Relaxed structures: CdSiSb2

In CdSiSb2, one Si atom in 8 was replaced by V or Ga. All runs used one cell of 32 atoms, in which the atoms and the lattice relaxed.

CdSiSb2 (I-42d), relaxed in r2SCAN+D3(BJ)-ATM:
{"group": "I-42d", "cell": {"a": 6.367, "c": 11.822}, "sites": [["Cd", "4a", 0, 0, 0], ["Sb", "8d", 0.2199, 0.75, 0.625], ["Si", "4b", 0, 0, 0.5]]}

CdSiSb2 (I-42d), relaxed in CAM-B3LYP:
{"group": "I-42d", "cell": {"a": 6.32, "c": 12.12}, "sites": [["Cd", "4a", 0, 0, 0], ["Sb", "8d", 0.2205, 0.75, 0.625], ["Si", "4b", 0, 0, 0.5]]}

V substituting for Si in CdSiSb2 (I-42d), 1 in 8, spin-polarized, relaxed in r2SCAN:
{"group": "I-4", "cell": {"a": 9.027, "c": 23.948}, "sites": [["Cd", "4e", 0, 0, 0.2533], ["Cd", "4f", 0, 0.5, 0.5048], ["Cd", "8g", 0.2449, 0.2478, 0.6266], ["Sb", "8g", 0.01, 0.2399, 0.44], ["Sb", "8g", 0.0124, 0.736, 0.1883], ["Sb", "8g", 0.0154, 0.232, 0.9358], ["Sb", "8g", 0.0266, 0.7337, 0.6857], ["Si", "2a", 0, 0, 0], ["Si", "2b", 0, 0, 0.5], ["Si", "2c", 0, 0.5, 0.25], ["Si", "8g", 0.2432, 0.2566, 0.3771], ["V", "2d", 0, 0.5, 0.75]]}

V substituting for Si in CdSiSb2 (I-42d), 1 in 8, spin-polarized, relaxed in PBEsol:
{"group": "I-4", "cell": {"a": 8.962, "c": 23.747}, "sites": [["Cd", "4e", 0, 0, 0.2532], ["Cd", "4f", 0, 0.5, 0.5048], ["Cd", "8g", 0.2425, 0.2491, 0.6273], ["Sb", "8g", 0.0073, 0.241, 0.4397], ["Sb", "8g", 0.0099, 0.7374, 0.1883], ["Sb", "8g", 0.0146, 0.2332, 0.9356], ["Sb", "8g", 0.0278, 0.7325, 0.6869], ["Si", "2a", 0, 0, 0], ["Si", "2b", 0, 0, 0.5], ["Si", "2c", 0, 0.5, 0.25], ["Si", "8g", 0.2422, 0.7424, 0.1229], ["V", "2d", 0, 0.5, 0.75]]}

V substituting for Si in CdSiSb2 (I-42d), 1 in 8, spin-polarized, relaxed in r2SCAN+D3(BJ)-ATM:
{"group": "I-4", "cell": {"a": 8.988, "c": 23.817}, "sites": [["Cd", "4e", 0, 0, 0.2532], ["Cd", "4f", 0, 0.5, 0.5049], ["Cd", "8g", 0.2444, 0.248, 0.6268], ["Sb", "8g", 0.0094, 0.2402, 0.44], ["Sb", "8g", 0.012, 0.7362, 0.1883], ["Sb", "8g", 0.0153, 0.2321, 0.9357], ["Sb", "8g", 0.027, 0.7338, 0.6858], ["Si", "2a", 0, 0, 0], ["Si", "2b", 0, 0, 0.5], ["Si", "2c", 0, 0.5, 0.25], ["Si", "8g", 0.2429, 0.257, 0.3771], ["V", "2d", 0, 0.5, 0.75]]}

V substituting for Si in CdSiSb2 (I-42d), 1 in 8, spin-polarized, relaxed in HSE06:
{"group": "I-4", "cell": {"a": 8.968, "c": 24.219}, "sites": [["Cd", "4e", 0, 0, 0.2526], ["Cd", "4f", 0, 0.5, 0.5052], ["Cd", "8g", 0.2434, 0.2475, 0.627], ["Sb", "8g", 0.0093, 0.2402, 0.4402], ["Sb", "8g", 0.0128, 0.7355, 0.1879], ["Sb", "8g", 0.0156, 0.2313, 0.9356], ["Sb", "8g", 0.0288, 0.736, 0.6858], ["Si", "2a", 0, 0, 0], ["Si", "2b", 0, 0, 0.5], ["Si", "2c", 0, 0.5, 0.25], ["Si", "8g", 0.2421, 0.2567, 0.3774], ["V", "2d", 0, 0.5, 0.75]]}

Ga substituting for Si in CdSiSb2 (I-42d), 1 in 8, relaxed in r2SCAN:
{"group": "I-4", "cell": {"a": 9.014, "c": 23.996}, "sites": [["Cd", "4e", 0, 0, 0.2521], ["Cd", "4f", 0, 0.5, 0.5038], ["Cd", "8g", 0.2461, 0.7517, 0.3748], ["Ga", "2d", 0, 0.5, 0.75], ["Sb", "8g", 0.0139, 0.7361, 0.1879], ["Sb", "8g", 0.0143, 0.239, 0.4396], ["Sb", "8g", 0.0147, 0.2327, 0.936], ["Sb", "8g", 0.0171, 0.7374, 0.6857], ["Si", "2a", 0, 0, 0], ["Si", "2b", 0, 0, 0.5], ["Si", "2c", 0, 0.5, 0.25], ["Si", "8g", 0.2463, 0.2513, 0.3755]]}

Ga substituting for Si in CdSiSb2 (I-42d), 1 in 8, relaxed in PBEsol:
{"group": "I-4", "cell": {"a": 8.958, "c": 23.821}, "sites": [["Cd", "4e", 0, 0, 0.2522], ["Cd", "4f", 0, 0.5, 0.504], ["Cd", "8g", 0.2456, 0.7513, 0.3749], ["Ga", "2d", 0, 0.5, 0.75], ["Sb", "8g", 0.013, 0.7374, 0.188], ["Sb", "8g", 0.0132, 0.2337, 0.9359], ["Sb", "8g", 0.0134, 0.2403, 0.4397], ["Sb", "8g", 0.0157, 0.7383, 0.6858], ["Si", "2a", 0, 0, 0], ["Si", "2b", 0, 0, 0.5], ["Si", "2c", 0, 0.5, 0.25], ["Si", "8g", 0.2464, 0.2513, 0.3755]]}

Ga substituting for Si in CdSiSb2 (I-42d), 1 in 8, relaxed in r2SCAN+D3(BJ)-ATM:
{"group": "I-4", "cell": {"a": 8.975, "c": 23.871}, "sites": [["Cd", "4e", 0, 0, 0.2521], ["Cd", "4f", 0, 0.5, 0.5038], ["Cd", "8g", 0.2461, 0.7516, 0.3748], ["Ga", "2d", 0, 0.5, 0.75], ["Sb", "8g", 0.0138, 0.7363, 0.1879], ["Sb", "8g", 0.0141, 0.2392, 0.4396], ["Sb", "8g", 0.0144, 0.2328, 0.936], ["Sb", "8g", 0.0169, 0.7375, 0.6858], ["Si", "2a", 0, 0, 0], ["Si", "2b", 0, 0, 0.5], ["Si", "2c", 0, 0.5, 0.25], ["Si", "8g", 0.2463, 0.2513, 0.3755]]}

Ga substituting for Si in CdSiSb2 (I-42d), 1 in 8, relaxed in HSE06:
{"group": "I-4", "cell": {"a": 8.972, "c": 24.161}, "sites": [["Cd", "4e", 0, 0, 0.2522], ["Cd", "4f", 0, 0.5, 0.5037], ["Cd", "8g", 0.2465, 0.7518, 0.3746], ["Ga", "2d", 0, 0.5, 0.75], ["Sb", "8g", 0.014, 0.2388, 0.4395], ["Sb", "8g", 0.0142, 0.7359, 0.1878], ["Sb", "8g", 0.015, 0.2325, 0.9361], ["Sb", "8g", 0.0178, 0.7379, 0.6857], ["Si", "2a", 0, 0, 0], ["Si", "2b", 0, 0, 0.5], ["Si", "2c", 0, 0.5, 0.25], ["Si", "8g", 0.2461, 0.2514, 0.3756]]}
